Relaxed structures: U3Fe2NiAl3

In U3Fe2NiAl3, one Al atom in 9 was replaced by Zn or Cd. All runs used one cell of 27 atoms, in which the atoms and the lattice relaxed.

Zn substituting for Al in U3Fe2NiAl3 (P-62m), 1 in 9, spin-polarized, relaxed in PBEsol (doubtful):
27
Lattice="6.5256 0.0084 3.9036 -3.2556 5.6388 3.9037 -3.2701 -5.6471 3.9036" pbc="T T T"
U -1.426 2.469 1.925
U -1.418 -2.438 1.96
Ni -0.011 0.019 1.95
U 2.821 0.009 1.96
Al -2.496 -4.327 3.91
Fe 0.009 -3.758 3.919
Fe -3.197 -1.911 3.865
Fe 3.25 -1.887 3.919
Al 0.756 -1.309 3.89
Al -1.554 0.03 3.881
Al 4.996 -0.002 3.91
Al 0.751 1.361 3.881
Fe 3.253 1.813 3.865
Al -2.486 4.306 3.933
U -1.395 -2.407 5.828
Ni -0.021 0.036 5.828
U 2.782 0.005 5.828
U 1.842 -3.191 5.858
U -3.709 -0.048 5.877
U -1.395 2.416 5.877
U 1.896 3.188 5.877
Fe -3.26 -1.846 7.828
Zn 0.765 -1.325 7.791
Al -1.502 -0.026 7.825
Al 0.773 1.288 7.825
Fe 3.228 1.9 7.828
Ni 0.002 -0.004 9.79

Cd substituting for Al in U3Fe2NiAl3 (P-62m), 1 in 9, spin-polarized, relaxed in PBEsol (doubtful):
27
Lattice="6.5592 -0.0302 3.9076 -3.3033 5.7215 3.9035 -3.2535 -5.6955 3.9076" pbc="T T T"
U -1.394 -2.462 1.989
Ni 0.004 -0.007 1.961
U 2.829 -0.024 1.989
U -1.405 2.434 1.967
Fe -3.089 -1.966 3.818
Fe 3.247 1.692 3.818
Al -2.465 -4.396 3.919
Al 0.757 -1.312 3.948
Al 5.04 -0.063 3.919
Al -1.572 0.046 3.877
Al 0.746 1.384 3.877
Al -2.516 4.357 3.909
Fe 0.057 -3.781 3.968
Fe 3.246 -1.94 3.968
U 1.907 -3.302 5.811
U -1.482 -2.4 5.791
Ni -0.079 0.137 5.811
U 2.819 0.083 5.791
U -3.711 0.006 5.899
U -1.432 2.48 5.905
U 1.85 3.217 5.899
Fe -3.269 -1.842 7.818
Cd 0.797 -1.381 7.77
Al -1.535 -0.001 7.835
Al 0.769 1.329 7.835
Fe 3.23 1.91 7.818
Ni -0.019 0.032 9.813
